Relaxed structures: AlBNP

Biaxial strain was applied to AlBNP in the (001) plane. Positive strain is tensile. Indices refer to the conventional cell of the ordered crystal (Pmc21). The atoms and the rest of the lattice relaxed, so that the only stress is the imposed one.

AlBNP (Pmc21), +1% biaxial strain in the (001) plane, relaxed in r2SCAN (VASP):
{"group": "Pmc2_1", "cell": {"a": 3.256, "b": 5.77, "c": 4.989}, "sites": [["Al", "2b", 0.5, 0.2218, 0.9421], ["B", "2a", 0, 0.3816, 0.5338], ["N", "2a", 0, 0.3855, 0.8642], ["P", "2b", 0.5, 0.1974, 0.4098]]}

AlBNP (Pmc21), +1% biaxial strain in the (001) plane, relaxed in PBEsol (Quantum ESPRESSO):
{"group": "Pmc2_1", "cell": {"a": 3.254, "b": 5.773, "c": 4.975}, "sites": [["Al", "2b", 0.5, 0.2219, 0.9413], ["B", "2a", 0, 0.3826, 0.5348], ["N", "2a", 0, 0.3883, 0.8628], ["P", "2b", 0.5, 0.1974, 0.4111]]}

AlBNP (Pmc21), +2% biaxial strain in the (001) plane, relaxed in r2SCAN (VASP):
{"group": "Pmc2_1", "cell": {"a": 3.288, "b": 5.828, "c": 4.959}, "sites": [["Al", "2b", 0.5, 0.2228, 0.9392], ["B", "2a", 0, 0.3829, 0.5344], ["N", "2a", 0, 0.3866, 0.8654], ["P", "2b", 0.5, 0.1976, 0.411]]}

AlBNP (Pmc21), +2% biaxial strain in the (001) plane, relaxed in PBEsol (Quantum ESPRESSO):
{"group": "Pmc2_1", "cell": {"a": 3.286, "b": 5.83, "c": 4.947}, "sites": [["Al", "2b", 0.5, 0.2231, 0.9388], ["B", "2a", 0, 0.3836, 0.5351], ["N", "2a", 0, 0.3893, 0.8639], ["P", "2b", 0.5, 0.1974, 0.4122]]}

AlBNP (Pmc21), +3% biaxial strain in the (001) plane, relaxed in r2SCAN (VASP):
{"group": "Pmc2_1", "cell": {"a": 3.32, "b": 5.885, "c": 4.929}, "sites": [["Al", "2b", 0.5, 0.2244, 0.9366], ["B", "2a", 0, 0.3841, 0.5349], ["N", "2a", 0, 0.3878, 0.8664], ["P", "2b", 0.5, 0.1975, 0.4121]]}

AlBNP (Pmc21), +3% biaxial strain in the (001) plane, relaxed in PBEsol (Quantum ESPRESSO):
{"group": "Pmc2_1", "cell": {"a": 3.318, "b": 5.887, "c": 4.92}, "sites": [["Al", "2b", 0.5, 0.2246, 0.9364], ["B", "2a", 0, 0.3848, 0.5354], ["N", "2a", 0, 0.3904, 0.8649], ["P", "2b", 0.5, 0.1974, 0.4133]]}

AlBNP (Pmc21), +3% biaxial strain in the (001) plane, other dimensions held, relaxed in r2SCAN (VASP):
{"group": "Pmc2_1", "cell": {"a": 3.32, "b": 5.885, "c": 5.02}, "sites": [["Al", "2b", 0.5, 0.2241, 0.9409], ["B", "2a", 0, 0.3836, 0.5334], ["N", "2a", 0, 0.3867, 0.8645], ["P", "2b", 0.5, 0.1986, 0.4112]]}

AlBNP (Pmc21), +3% biaxial strain in the (001) plane, other dimensions held, relaxed in PBEsol (Quantum ESPRESSO):
{"group": "Pmc2_1", "cell": {"a": 3.318, "b": 5.887, "c": 5.003}, "sites": [["Al", "2b", 0.5, 0.2242, 0.9399], ["B", "2a", 0, 0.3846, 0.5345], ["N", "2a", 0, 0.3894, 0.8631], ["P", "2b", 0.5, 0.1987, 0.4125]]}
